Monoclinic Mg2CdZnO4 from first principles

Mg2CdZnO4 was derived from Mg2CdZnO4 (R-3m; itself made from Mg3ZnO4 by substitution) by rearranging the Zn and Cd atoms into a pattern of space group C2.

Method
We optimised the atoms and lattice with plane-wave PBEsol in VASP, keeping the symmetry. We then ran the hybrid HSE06@PBE (GPAW) on the result. For comparison we relaxed it with the machine-learned potential MACE-MPA-0.

Computing times, on virtual CPUs of a shared server
Method | k-points | One run
PBEsol (VASP) | 5×5×2 | not given
HSE06@PBE (GPAW) | 3×3×1 | 4.3 min on 8 CPUs
MACE-MPA-0 | n/a | under 1 s on 1 CPU
One run is the wall time to compute the 24-atom cell from scratch, at fixed geometry with those k-points, plus any analysis of its bands, orbitals and charges, which differs between methods.

Structure
data_Mg2CdZnO4
_symmetry_space_group_name_H-M 'C2'
_symmetry_Int_Tables_number 5
_cell_length_a 5.347
_cell_length_b 9.264
_cell_length_c 10.254
_cell_angle_alpha 90
_cell_angle_beta 100.19
_cell_angle_gamma 90
loop_
_atom_site_label
_atom_site_fract_x
_atom_site_fract_y
_atom_site_fract_z
O1 0.1143 0.6586 0.3622
O2 0.1136 0.3395 0.3563
O3 0.3598 0.4995 0.6366
O4 0.3928 0.3333 0.1316
O5 0.3653 0.0088 0.126
O6 0.1303 0.1595 0.8675
Mg1 0.2502 0.1655 0.2461
Mg2 0.2492 0.834 0.2458
Mg3 0.2478 0.5003 0.2457
Zn1 0 0.9996 0
Zn2 0 0.6661 0
Cd1 0 0.3316 0
Cd2 0 0.834 0.5
Zn3 0 0.5022 0.5
Cd3 0 0.1687 0.5

Properties
Property | PBEsol | HSE06@PBE | MACE-MPA-0
Band gap (eV) | 1.83 | 3.52 | n/a
Formation energy (eV/atom) | −1.980 | n/a | −2.019
Volume per atom (Å³) | 10.42 | n/a | 10.77
Bulk modulus (GPa) | n/a | n/a | 143

In PBEsol the gap is direct in this ordered cell; the valence edge is mainly O p.

Stability
At 0 K, MACE-MPA-0 finds no imaginary vibration at the zone centre. In PBEsol another ordering, of space group R-3m, lies 14 meV/atom lower.